Crystal record: In2CrF5 (Cmcm)

The starting structure is that of Tl2AlF5 (Cmcm), with Al replaced by Cr, and Tl replaced by In.

Method
VASP relaxed the atoms and the lattice in PBE+U, with PBE PAW potentials (F, Cr_pv, In_d), a 520 eV cutoff, Gaussian smearing of 0.05 eV, U = 3.7 eV on Cr d and 4×4×3 k-points along the computed cell's own vectors. r2SCAN was run once at that geometry, with no U, from the same starting spins. Its potential for Cr has the 3p shell in the core. The spins are collinear and spin–orbit coupling is left out, so no moment has an orbital part. An atom's moment is the part within a sphere round it, so the atoms' moments needn't add up to the cell's. In a test, such moments on V to Ni lay typically 0.2 to 0.4 μB from measured ordered moments. In a test, a search of spin orders like the one below ended with antiparallel spins for three in four known antiferromagnets, and with parallel ones for seven in eight ferromagnets.

Computing times, on virtual CPUs of a shared Intel Xeon server
Method | k-points | Work | Runs | Total CPU time
PBE+U (VASP) | 4×4×3 | 1 cell of 16 atoms, relaxed | 6 | 1.8 h
r2SCAN (VASP) | 4×4×3 | 1 cell of 16 atoms, fixed geometry | 1 | 66 min
A total includes any relaxation, mostly from another method's geometry, and further runs for band edges, spin states, other properties or references, whose cells and meshes can differ.

A machine-learned potential finds that the relaxed structure, once disturbed, distorts and gains about 13 meV per atom or more. The PBE+U formation energy is against the pure elements, each relaxed by the same method but with no U on Cr. It includes the fitted corrections of Wang et al. (2021) that the Materials Project uses: −0.462 eV for each F and −1.999 eV for each Cr. In a test on known compounds, such values lay typically 0.05 eV per atom from measured enthalpies, and over 0.18 in one case of ten. It doesn't show whether the crystal is stable against other compounds.

Structure
The crystal is orthorhombic (Cmcm). Its 16-atom cell in POSCAR format:
In2CrF5
1.0
4.911 -4.3592 0
4.911 4.3592 0
0 0 7.7032
F Cr In
10 2 4
Direct
0.2166 0.7834 0.439
0.1977 0.1977 0
0.0559 0.9441 0.75
0.8023 0.8023 0
0.8023 0.8023 0.5
0.1977 0.1977 0.5
0.7834 0.2166 0.561
0.2166 0.7834 0.061
0.7834 0.2166 0.939
0.9441 0.0559 0.25
0 0 0.5
0 0 0
0.9581 0.4787 0.75
0.0419 0.5213 0.25
0.5213 0.0419 0.75
0.4787 0.9581 0.25

Spin moments in μB, in the same order of atoms:
PBE+U: 0.00 0.00 0.00 0.00 0.00 0.00 0.00 0.00 0.00 0.00 2.90 −2.90 0.00 0.00 0.00 0.00
r2SCAN: 0.01 −0.02 0.00 −0.02 0.02 0.02 0.01 −0.01 −0.01 0.00 2.85 −2.85 0.00 0.00 0.00 0.00

Results
Property | Method and value
Net spin moment of the 16-atom cell | PBE+U gives 0.00 μB, r2SCAN gives 0.00 μB
Formation energy | PBE+U gives −2.480 eV/atom
Volume | PBE+U gives 20.61 Å³ per atom

In PBE+U the state given has antiparallel spins that cancel, and a gap at the computed k-points. Its spins started with sizes of 4 μB on Cr. The crystal was first relaxed from a start with parallel spins, and one other pattern of signs was then tried at that geometry. That lay 3 meV per atom of Cr below the first state, so it was relaxed in its turn and is the one given. The first had parallel spins, with a net moment of 6.00 μB for this cell. So small a difference leaves the true order open. The relaxation kept the symmetry of the atoms and their starting spins. Any distortions of under 0.02 Å were then averaged out.